Pb3Sb2O8 (C2/m)

Pb3Sb2O8 was built from Pb3P2O8 (C2/m) by replacing P by Sb.

Structure relaxed by r2SCAN+rVV10 in the program VASP. Also run on that structure: the hybrid HSE06 (VASP) and LAK (VASP). Relaxed separately: rev-vdW-DF2 (VASP).

Computing times, on virtual CPUs of a shared Intel Xeon server
Method | k-points | One run
r2SCAN+rVV10 (VASP) | 6×6×4 | 4.1 min on 6 CPUs
rev-vdW-DF2 (VASP) | 6×6×4 | 2.6 min on 4 CPUs
LAK (VASP) | 6×6×4 | 12 min on 2 CPUs
TM (VASP) | 6×6×4 | 7.3 min on 2 CPUs
HSEsol (VASP) | 3×3×2 | 4.8 min on 16 CPUs
HSE06 (VASP) | 3×3×2 | 6.8 min on 16 CPUs
HSE06+BSE (VASP) | 5×5×4 | 22 min on 16 CPUs
One run is the wall time to compute the 13-atom cell from scratch, at fixed geometry with those k-points, plus any analysis of its bands, orbitals and charges, which differs between methods. Semilocal runs correct the energies, forces and stresses of HSE06 (VASP) for a coarse k-mesh, and a single run's time leaves them out. The time of a method with +BSE in its name includes its semilocal bands and screening, but not the run whose gap it borrows.

The cell's proportions changed by 51% as it relaxed. Spin-orbit coupling is left out of the properties listed below, though the crystal holds Pb and Sb. The HSE06 k-mesh is coarse, which can put its gap about 0.05 eV off.

The crystal is monoclinic, C2/m (No. 12), with a = 10.991 Å, b = 6.461 Å, c = 7.977 Å, β = 132.9°. Its sites are O 4i (0.3438, 0, 0.373), 4i (0.7566, 0, 0.062), 8j (0.0747, 0.283, 0.268); Sb 4i (0.4468, 0, 0.250); Pb 2a (0, 0, 0), 4i (0.1998, 0, 0.606). Sb has 5 O at 1.90 to 2.22 Å.

Property | r2SCAN+rVV10 | HSE06 | rev-vdW-DF2 | LAK
Band gap (eV) | 2.28 | 3.03 | 1.66 | 2.60
Formation energy (eV/atom) | −1.392 | n/a | −1.331 | n/a
Volume per atom (Å³) | 15.97 | n/a | 16.31 | n/a
Harmonic-mean electron mass (m_e) | 0.418 | n/a | 0.383 | n/a
Harmonic-mean hole mass (m_e) | 1.38 | n/a | 1.48 | n/a

In r2SCAN+rVV10 the gap is indirect; the valence edge is mainly O p and Pb s; the conduction edge is mainly Sb s, O p and Pb p. Excitons were added by the Bethe-Salpeter equation (HSE06+BSE, in VASP), on r2SCAN bands moved rigidly to the gap of HSE06. The equation's k-mesh and limited bands can put its refractive index 5% off, or 10% near the absorption edge. HSE06's gap is often 1 to 3 eV too narrow in a wide-gap crystal, and about 1 eV in a thin film, which puts the excitons too low by as much, and an index up to 15% too high. In HSE06+BSE, the mean refractive index at 589 nm is 2.59.